Computed properties of Hf2TiSSe5 (Cm)

The starting structure is that of HfSe2 (P-3m1), with 1/3 of the Hf replaced by Ti and 1/6 of the Se replaced by S in one ordered arrangement.

Method
The geometry is from r2SCAN+D3(BJ) (our DFT code, 500 eV cutoff) under symmetry constraints. Values from the hybrid HSE06+D3(BJ) (our DFT code) and rVV10 (our DFT code) follow a separate relaxation.

Computing times, on virtual CPUs of a shared AMD EPYC server
Method | k-points | One run
r2SCAN+D3(BJ) (our DFT code) | 8×8×4 | 3.5 min on 1 CPU
r2SCAN+D3(BJ) (VASP) | 8×8×4 | not given
rVV10 (our DFT code) | 8×8×4 | 2.4 min on 1 CPU
SCAN+rVV10 (VASP) | 8×8×4 | not given
r2SCAN+D3(BJ)-ATM (our DFT code) | 8×8×4 | 2.4 min on 2 CPUs
HSE06+D3(BJ) (our DFT code) | 8×8×4 | 97 s on 8 CPUs
One run is the wall time to compute the 9-atom cell from scratch, at fixed geometry with those k-points, plus any analysis of its bands, orbitals and charges, which differs between methods.

The formation energy's elemental references include the S8 molecule. HSE06+D3(BJ) (our DFT code): In tests on layered crystals, this functional made a layer's own lattice about 1% too small, and put the layers about 3% too close.

Structure
The crystal is monoclinic (Cm). Its primitive cell in extended XYZ format, in Å:
9
Lattice="0 -3.6686 0 -6.8823 1.8343 -0.0558 2.5683 0 -8.4323" pbc="T T T"
S -1.747 -1.834 -0.296
Ti -2.891 0 -5.658
Se -2.433 0 -8.175
Se 0.445 0 -2.603
Se -3.338 0 -3.115
Se -1.099 -1.834 -5.456
Se -4.702 -1.834 -5.854
Hf 2.536 0 -8.402
Hf -1.459 -1.834 -2.827

Properties
Band gap (eV): r2SCAN+D3(BJ) gives 0.29, HSE06+D3(BJ) gives 0.52, rVV10 gives 0.05
Formation energy (eV/atom): r2SCAN+D3(BJ) gives −1.512, HSE06+D3(BJ) gives −1.491, rVV10 gives −1.269
Volume per atom (Å³): r2SCAN+D3(BJ) gives 23.71, HSE06+D3(BJ) gives 22.23, rVV10 gives 24.27
Highest phonon at Γ (cm⁻¹): rVV10 gives 282

The r2SCAN+D3(BJ) gap is so narrow that the bands may be crossed or inverted.

Stability
At 0 K, rVV10 finds it unstable, with imaginary vibration at the zone centre (down to 94i cm⁻¹).